Relaxed structures: Rb2VAs2

In Rb2VAs2, one V atom in 6 was replaced by Ta or Bi. All runs used one cell of 30 atoms, in which the atoms and the lattice relaxed.

Rb2VAs2 (Ibam), spin-polarized, relaxed in r2SCAN:
{"group": "Ibam", "cell": {"a": 7.503, "b": 13.926, "c": 6.284}, "sites": [["As", "8j", 0.1728, 0.0938, 0.5], ["Rb", "8j", 0.154, 0.3483, 0.5], ["V", "4a", 0, 0, 0.25]]}

Rb2VAs2 (started in Ibam), spin-polarized, relaxed in PBEsol (doubtful: it relaxed to a cell whose proportions differ from the given one's by over 8%):
{"group": "C2/c", "cell": {"a": 9.66, "b": 13.774, "c": 6.215, "beta": 130.04}, "sites": [["As", "8f", 0.1734, 0.0944, 0.1734], ["Rb", "8f", 0.1562, 0.3482, 0.1562], ["V", "4e", 0, 0, 0.75]]}

Ta substituting for V in Rb2VAs2 (Ibam), 1 in 6, spin-polarized, relaxed in r2SCAN:
{"group": "C2", "cell": {"a": 9.836, "b": 13.935, "c": 14.729, "beta": 99.32}, "sites": [["As", "4c", 0.0319, 0.3438, 0.6401], ["As", "4c", 0.0349, 0.6543, 0.1438], ["As", "4c", 0.1332, 0.1559, 0.1946], ["As", "4c", 0.1367, 0.8438, 0.6903], ["As", "4c", 0.1979, 0.1563, 0.4747], ["As", "4c", 0.2034, 0.8459, 0.9754], ["Rb", "4c", 0.0193, 0.4014, 0.1354], ["Rb", "4c", 0.0199, 0.5987, 0.634], ["Rb", "4c", 0.148, 0.0982, 0.698], ["Rb", "4c", 0.1481, 0.9021, 0.2025], ["Rb", "4c", 0.1821, 0.0977, 0.9686], ["Rb", "4c", 0.1864, 0.9018, 0.4681], ["Ta", "2a", 0, 0.7501, 0], ["V", "2b", 0, 0.2499, 0.5], ["V", "4c", 0.1655, 0.25, 0.3347], ["V", "4c", 0.1696, 0.75, 0.8304]]}

Ta substituting for V in Rb2VAs2 (Ibam), 1 in 6, spin-polarized, relaxed in PBEsol (doubtful: it relaxed to a cell whose proportions differ from the given one's by over 8%):
{"group": "C2", "cell": {"a": 9.709, "b": 13.791, "c": 14.555, "beta": 99.5}, "sites": [["As", "4c", 0.0324, 0.3442, 0.6404], ["As", "4c", 0.0343, 0.6538, 0.1457], ["As", "4c", 0.1329, 0.1556, 0.1939], ["As", "4c", 0.136, 0.844, 0.6903], ["As", "4c", 0.1982, 0.1555, 0.4748], ["As", "4c", 0.2054, 0.8469, 0.9742], ["Rb", "4c", 0.0198, 0.4018, 0.1365], ["Rb", "4c", 0.0216, 0.5983, 0.6342], ["Rb", "4c", 0.1463, 0.9025, 0.2009], ["Rb", "4c", 0.1463, 0.0978, 0.6971], ["Rb", "4c", 0.1845, 0.098, 0.969], ["Rb", "4c", 0.1879, 0.9016, 0.4689], ["Ta", "2a", 0, 0.7503, 0], ["V", "2b", 0, 0.2497, 0.5], ["V", "4c", 0.1655, 0.2499, 0.3345], ["V", "4c", 0.1693, 0.7501, 0.8307]]}

Bi substituting for V in Rb2VAs2 (Ibam), 1 in 6, spin-polarized, relaxed in r2SCAN:
{"group": "C2", "cell": {"a": 9.922, "b": 13.864, "c": 15.124, "beta": 101.5}, "sites": [["As", "4c", 0.01, 0.6571, 0.1618], ["As", "4c", 0.0398, 0.3398, 0.6377], ["As", "4c", 0.1214, 0.1569, 0.1962], ["As", "4c", 0.1448, 0.8395, 0.6825], ["As", "4c", 0.1933, 0.151, 0.4746], ["As", "4c", 0.2236, 0.8561, 0.9481], ["Bi", "2a", 0, 0.7599, 0], ["Rb", "4c", 0.0047, 0.402, 0.8577], ["Rb", "4c", 0.0255, 0.5949, 0.6251], ["Rb", "4c", 0.1311, 0.9036, 0.2081], ["Rb", "4c", 0.1562, 0.0941, 0.6975], ["Rb", "4c", 0.185, 0.896, 0.468], ["Rb", "4c", 0.1896, 0.1082, 0.9718], ["V", "2b", 0, 0.2456, 0.5], ["V", "4c", 0.156, 0.2464, 0.3377], ["V", "4c", 0.183, 0.7518, 0.821]]}

Bi substituting for V in Rb2VAs2 (Ibam), 1 in 6, spin-polarized, relaxed in PBEsol (doubtful: it relaxed to a cell whose proportions differ from the given one's by over 8%):
{"group": "C2", "cell": {"a": 9.804, "b": 13.71, "c": 14.969, "beta": 101.63}, "sites": [["As", "4c", 0.011, 0.6563, 0.1626], ["As", "4c", 0.0405, 0.3403, 0.638], ["As", "4c", 0.1195, 0.1561, 0.1964], ["As", "4c", 0.1447, 0.8402, 0.6817], ["As", "4c", 0.1941, 0.151, 0.4748], ["As", "4c", 0.2252, 0.8565, 0.9484], ["Bi", "2a", 0, 0.7599, 0], ["Rb", "4c", 0.0043, 0.4019, 0.857], ["Rb", "4c", 0.0272, 0.5948, 0.6257], ["Rb", "4c", 0.1288, 0.9037, 0.2087], ["Rb", "4c", 0.1553, 0.0942, 0.6965], ["Rb", "4c", 0.1866, 0.8966, 0.4689], ["Rb", "4c", 0.1898, 0.1077, 0.9729], ["V", "2b", 0, 0.2459, 0.5], ["V", "4c", 0.1559, 0.2464, 0.3375], ["V", "4c", 0.1835, 0.7515, 0.8209]]}
